LuPt2Ni2In4 (P63/mmc)

The starting structure is that of DyPt4In4 (P63/mmc), with the Pt on one of its sites replaced by Ni, and Dy replaced by Lu.

VASP relaxed the atoms and the lattice in PBE, with PBE PAW potentials (Ni_pv, In_d, Lu_3, Pt), a 520 eV cutoff, Gaussian smearing of 0.1 eV and 7×7×2 k-points along the computed cell's own vectors. The spins are collinear and spin–orbit coupling is left out, so no moment has an orbital part. An atom's moment is the part within a sphere round it, so the atoms' moments needn't add up to the cell's.

Computing times, on virtual CPUs of a shared Intel Xeon server
Method | k-points | Work | Runs | Total CPU time
PBE (VASP) | 7×7×2 | 1 cell of 18 atoms, relaxed | 4 | 4.9 h
A total includes any relaxation, mostly from another method's geometry, and further runs for band edges, spin states, other properties or references, whose cells and meshes can differ.

The PBE formation energy is against the pure elements, each relaxed by the same method, and has no fitted corrections. In a test on known compounds, such values lay typically 0.05 eV per atom from measured enthalpies, and over 0.18 in one case of ten. It doesn't show whether the crystal is stable against other compounds.

The crystal is hexagonal (P63/mmc). Its 18-atom cell in JSON:
{"lattice_angstrom": [[4.5125, 0.0, 0.0], [-2.2563, 3.908, 0.0], [0.0, 0.0, 19.5501]], "species": ["Ni", "Ni", "Ni", "Ni", "In", "In", "In", "In", "In", "In", "In", "In", "Lu", "Lu", "Pt", "Pt", "Pt", "Pt"], "fractional": [[0.6667, 0.3333, 0.9019], [0.3333, 0.6667, 0.0981], [0.3333, 0.6667, 0.4019], [0.6667, 0.3333, 0.5981], [0.6667, 0.3333, 0.4614], [0.3333, 0.6667, 0.5386], [0.3333, 0.6667, 0.9614], [0.6667, 0.3333, 0.0386], [0.0, 0.0, 0.8629], [0.0, 0.0, 0.1371], [0.0, 0.0, 0.3629], [0.0, 0.0, 0.6371], [0.6667, 0.3333, 0.75], [0.3333, 0.6667, 0.25], [0.6667, 0.3333, 0.3208], [0.3333, 0.6667, 0.6792], [0.3333, 0.6667, 0.8208], [0.6667, 0.3333, 0.1792]]}

Spin moments in μB, in the same order of atoms:
PBE: 0.00 0.00 0.00 0.00 0.00 0.00 0.00 0.00 0.00 0.00 0.00 0.00 0.00 0.00 0.00 0.00 0.00 0.00

Net spin moment of the 18-atom cell: PBE gives 0.00 μB
Formation energy: PBE gives −0.499 eV/atom
Volume: PBE gives 19.15 Å³ per atom

In PBE the state given has no atom with a moment of 0.1 μB or more, and no gap or one of under 0.1 eV. Its spins started with sizes of 1.5 μB on Ni. The crystal was first relaxed from a start with parallel spins, and two other patterns of signs were then tried at that geometry. Both ended with much the same moments as the first. An order that wasn't tried may lie lower. The relaxation kept the symmetry of the atoms and their starting spins. Any distortions of under 0.02 Å were then averaged out.